Relaxed structures: Cd3Se2Te

In Cd3Se2Te, a fraction x of the Te atoms was replaced by S. Every composition used one cell of 12 atoms with 2 of these sites, and the atoms and the lattice relaxed.

Cd3Se2Te (I-4m2), relaxed in r2SCAN (VASP):
{"group": "I-4m2", "cell": {"a": 4.45, "c": 18.74}, "sites": [["Cd", "2b", 0, 0, 0.5], ["Cd", "4e", 0, 0, 0.1584], ["Se", "4f", 0, 0.5, 0.579], ["Te", "2c", 0, 0.5, 0.25]]}

Cd3Se2S (F222), relaxed in r2SCAN (VASP):
{"group": "F222", "cell": {"a": 6.055, "b": 6.056, "c": 18.14}, "sites": [["Cd", "4b", 0, 0, 0.5], ["Cd", "8g", 0, 0, 0.1721], ["S", "4c", 0.25, 0.25, 0.25], ["Se", "8h", 0.25, 0.25, 0.5861]]}

Cd3Se2S (F222), relaxed in PBEsol (VASP) (doubtful: it relaxed to a cell whose proportions differ from the given one's by over 8%):
{"group": "F222", "cell": {"a": 6.005, "b": 6.008, "c": 17.998}, "sites": [["Cd", "4b", 0, 0, 0.5], ["Cd", "8g", 0, 0, 0.1722], ["S", "4d", 0.25, 0.25, 0.75], ["Se", "8h", 0.25, 0.25, 0.0861]]}
